Relaxed structures: V2AlO4

In V2AlO4, every Al atom was replaced by Ga or In. Each began in the structure of V2AlO4, and the atoms and the lattice relaxed within its symmetry.

V2InO4 (Fd-3m), held on the lattice of V2AlO4, spin-polarized, relaxed in LDA (Quantum ESPRESSO):
{"group": "Fd-3m", "origin": 2, "cell": {"a": 8.04}, "sites": [["In", "8a", 0.125, 0.125, 0.125], ["O", "32e", 0.0125, 0.0125, 0.7375], ["V", "16d", 0, 0, 0.5]]}
